Relaxed structures: NbMo5Pt2

One point defect at a time was put into NbMo5Pt2: Nb vacancy; Mo vacancy (site 1 of 2); Pt vacancy. The perfect cell has 32 atoms. Its lattice was held, and the atoms relaxed.

A neutral Nb vacancy in NbMo5Pt2 (P-4m2), 32-atom cell, relaxed in r2SCAN:
{"group": "I-4m2", "cell": {"a": 10.014, "c": 10.068}, "sites": [["Mo", "2c", 0, 0.5, 0.25], ["Mo", "2d", 0, 0.5, 0.75], ["Mo", "4e", 0, 0, 0.2365], ["Mo", "16j", 0.1226, 0.2476, 0.632], ["Mo", "16j", 0.1239, 0.2448, 0.1272], ["Nb", "2b", 0, 0, 0.5], ["Nb", "4f", 0, 0.5, 0.0014], ["Pt", "8i", 0, 0.2485, 0.8882], ["Pt", "8i", 0, 0.2537, 0.3757]]}

A neutral Nb vacancy in NbMo5Pt2 (P-4m2), 32-atom cell, relaxed in PBEsol:
{"group": "I-4m2", "cell": {"a": 9.957, "c": 10.001}, "sites": [["Mo", "2c", 0, 0.5, 0.25], ["Mo", "2d", 0, 0.5, 0.75], ["Mo", "4e", 0, 0, 0.2362], ["Mo", "16j", 0.1231, 0.2484, 0.6308], ["Mo", "16j", 0.1245, 0.2463, 0.1266], ["Nb", "2b", 0, 0, 0.5], ["Nb", "4f", 0, 0.5, 0.0012], ["Pt", "8i", 0, 0.2471, 0.8868], ["Pt", "8i", 0, 0.2522, 0.3745]]}

A neutral Mo vacancy (site 1 of 2) in NbMo5Pt2 (P-4m2), 32-atom cell, relaxed in r2SCAN:
{"group": "I-4m2", "cell": {"a": 10.014, "c": 10.068}, "sites": [["Mo", "2b", 0, 0, 0.5], ["Mo", "4f", 0, 0.5, 0.5014], ["Mo", "16j", 0.1222, 0.2496, 0.3792], ["Mo", "16j", 0.126, 0.2513, 0.8833], ["Nb", "2c", 0, 0.5, 0.25], ["Nb", "2d", 0, 0.5, 0.75], ["Nb", "4e", 0, 0, 0.2374], ["Pt", "8i", 0, 0.2434, 0.1207], ["Pt", "8i", 0, 0.2499, 0.6336]]}

A neutral Mo vacancy (site 1 of 2) in NbMo5Pt2 (P-4m2), 32-atom cell, relaxed in PBEsol:
{"group": "I-4m2", "cell": {"a": 9.957, "c": 10.001}, "sites": [["Mo", "2b", 0, 0, 0.5], ["Mo", "4f", 0, 0.5, 0.5011], ["Mo", "16j", 0.1228, 0.2494, 0.378], ["Mo", "16j", 0.1261, 0.2512, 0.8814], ["Nb", "2c", 0, 0.5, 0.25], ["Nb", "2d", 0, 0.5, 0.75], ["Nb", "4e", 0, 0, 0.237], ["Pt", "8i", 0, 0.2445, 0.1195], ["Pt", "8i", 0, 0.2496, 0.6317]]}

A neutral Pt vacancy in NbMo5Pt2 (P-4m2), 32-atom cell, relaxed in r2SCAN:
{"group": "Imm2", "cell": {"a": 10.014, "b": 10.014, "c": 10.068}, "sites": [["Mo", "4c", 0.1213, 0.5, 0.1408], ["Mo", "4c", 0.1229, 0.5, 0.6228], ["Mo", "4c", 0.1249, 0, 0.6287], ["Mo", "4c", 0.1251, 0, 0.1341], ["Mo", "4d", 0, 0.2462, 0.7478], ["Mo", "4d", 0, 0.2509, 0.2511], ["Mo", "8e", 0.2438, 0.3774, 0.3717], ["Mo", "8e", 0.2489, 0.3748, 0.8668], ["Nb", "4d", 0, 0.2508, 0.9996], ["Nb", "4d", 0, 0.262, 0.497], ["Pt", "2a", 0, 0, 0.3857], ["Pt", "2a", 0, 0, 0.8814], ["Pt", "2b", 0, 0.5, 0.8781], ["Pt", "8e", 0.2484, 0.2519, 0.1201]]}

A neutral Pt vacancy in NbMo5Pt2 (P-4m2), 32-atom cell, relaxed in PBEsol:
{"group": "Imm2", "cell": {"a": 9.957, "b": 9.957, "c": 10.001}, "sites": [["Mo", "4c", 0.1217, 0.5, 0.1377], ["Mo", "4c", 0.1231, 0.5, 0.6228], ["Mo", "4c", 0.1252, 0, 0.6276], ["Mo", "4c", 0.1254, 0, 0.1315], ["Mo", "4d", 0, 0.247, 0.7481], ["Mo", "4d", 0, 0.2521, 0.2513], ["Mo", "8e", 0.2442, 0.3774, 0.3722], ["Mo", "8e", 0.2491, 0.3746, 0.8694], ["Nb", "4d", 0, 0.2506, 0.9998], ["Nb", "4d", 0, 0.2596, 0.4972], ["Pt", "2a", 0, 0, 0.3812], ["Pt", "2a", 0, 0, 0.8793], ["Pt", "2b", 0, 0.5, 0.8766], ["Pt", "8e", 0.2489, 0.2511, 0.122]]}
